Relaxed structures: Ga3AsSb2

In Ga3AsSb2, one Ga atom in 15 (next to 2 As and 2 Sb) was replaced by Zn or In. All runs used one cell of 30 atoms, in which the atoms and the lattice relaxed.

Ga3AsSb2 (Cm), relaxed in PBEsol (VASP):
{"group": "Cm", "cell": {"a": 7.302, "b": 12.659, "c": 4.214, "beta": 125.24}, "sites": [["As", "2a", 0.2512, 0.5, 0.2511], ["Ga", "2a", 0.4787, 0.5, 0.9784], ["Ga", "4b", 0.0114, 0.3423, 0.0114], ["Sb", "4b", 0.2487, 0.1656, 0.2488]]}

Zn substituting for Ga (next to 2 As and 2 Sb) in Ga3AsSb2 (Cm), 1 in 15, relaxed in PBEsol (VASP):
30
Lattice="6.304 6.308 2.991 6.304 -6.308 2.991 8.3932 0 -5.9562" pbc="T T T"
Ga 10.477 -2.001 -2.911
Ga 14.689 -2.013 -2.868
Ga 10.477 2.001 -2.911
Ga 14.689 2.013 -2.868
Sb 14.704 -4.266 -1.509
Sb 10.518 -4.222 -1.487
As 2.098 0 -1.455
As 6.314 0 -1.48
As 10.5 0 -1.479
As 14.691 0 -1.464
Sb 10.518 4.222 -1.487
Sb 14.704 4.266 -1.509
Ga 4.203 0 -0.143
Ga 8.404 0 -0.115
Ga 12.592 0 -0.11
Ga 16.803 0 -0.128
Ga 8.416 -4.346 0.083
Ga 12.629 -4.303 0.085
Ga 8.416 4.346 0.083
Ga 12.629 4.303 0.085
Sb 4.206 -2.089 1.487
Sb 8.39 -2.103 1.487
Sb 12.598 -2.082 1.518
Sb 4.206 2.089 1.487
Sb 8.39 2.103 1.487
Sb 12.598 2.082 1.518
Ga 10.476 -1.973 3.077
Ga 10.476 1.973 3.077
As 10.51 0 4.514
Zn 12.6 0 5.812

In substituting for Ga (next to 2 As and 2 Sb) in Ga3AsSb2 (Cm), 1 in 15, relaxed in PBEsol (VASP):
30
Lattice="6.3531 6.3549 2.9962 6.3531 -6.3549 2.9962 8.4711 0 -5.9929" pbc="T T T"
Ga 10.616 -2.013 -2.916
Ga 14.82 -1.99 -2.932
Ga 10.616 2.013 -2.916
Ga 14.82 1.99 -2.932
As 2.235 0 -1.561
Sb 10.619 -4.25 -1.507
As 6.39 0 -1.483
As 10.586 0 -1.496
As 14.795 0 -1.495
Sb 10.619 4.25 -1.507
Sb 14.826 -4.155 -1.425
Sb 14.826 4.155 -1.425
Ga 4.286 0 -0.134
Ga 8.487 0 -0.118
Ga 12.687 0 -0.135
Ga 16.894 0 -0.127
Ga 8.49 -4.344 0.03
Ga 8.49 4.344 0.03
Ga 12.701 -4.335 0.106
Ga 12.701 4.335 0.106
Sb 4.238 -2.103 1.484
Sb 8.455 -2.121 1.475
Sb 12.689 -2.084 1.507
Sb 4.238 2.103 1.484
Sb 8.455 2.121 1.475
Sb 12.689 2.084 1.507
Ga 10.555 -2.015 3.048
Ga 10.555 2.015 3.048
As 10.464 0 4.441
In 12.705 0 5.86
